Relaxed structures: Zr6AlSiC4

One point defect at a time was put into Zr6AlSiC4: Zr vacancy (site 1 of 3); Zr vacancy (site 2 of 3). The perfect cell has 36 atoms. Its lattice was held, and the atoms relaxed.

A neutral Zr vacancy (site 1 of 3) in Zr6AlSiC4 (P-6m2), 36-atom cell, relaxed in PBEsol (Quantum ESPRESSO):
{"group": "P31m", "cell": {"a": 5.731, "c": 19.236}, "sites": [["Al", "3c", 0, 0.6686, 0.5004], ["C", "1a", 0, 0, 0.3161], ["C", "1a", 0, 0, 0.6869], ["C", "2b", "1/3", "2/3", 0.3161], ["C", "2b", "1/3", "2/3", 0.6839], ["C", "3c", 0, 0.3381, 0.1708], ["C", "3c", 0, 0.3593, 0.8281], ["Si", "3c", 0, 0.7272, 0.9963], ["Zr", "1a", 0, 0, 0.1123], ["Zr", "2b", "1/3", "2/3", 0.1058], ["Zr", "2b", "1/3", "2/3", 0.8917], ["Zr", "3c", 0, 0.3332, 0.3778], ["Zr", "3c", 0, 0.3347, 0.6234], ["Zr", "3c", 0, 0.6659, 0.2431], ["Zr", "3c", 0, 0.6737, 0.7597]]}

A neutral Zr vacancy (site 2 of 3) in Zr6AlSiC4 (P-6m2), 36-atom cell, relaxed in PBEsol (Quantum ESPRESSO):
{"group": "P31m", "cell": {"a": 5.731, "c": 19.236}, "sites": [["Al", "3c", 0, 0.4615, 0.5022], ["C", "1a", 0, 0, 0.1717], ["C", "1a", 0, 0, 0.8285], ["C", "2b", "1/3", "2/3", 0.1691], ["C", "2b", "1/3", "2/3", 0.8292], ["C", "3c", 0, 0.6422, 0.3115], ["C", "3c", 0, 0.6716, 0.6853], ["Si", "3c", 0, 0.2873, 0.9997], ["Zr", "1a", 0, 0, 0.6176], ["Zr", "2b", "1/3", "2/3", 0.3733], ["Zr", "2b", "1/3", "2/3", 0.6262], ["Zr", "3c", 0, 0.3257, 0.2429], ["Zr", "3c", 0, 0.3311, 0.7571], ["Zr", "3c", 0, 0.6617, 0.1073], ["Zr", "3c", 0, 0.6634, 0.8911]]}
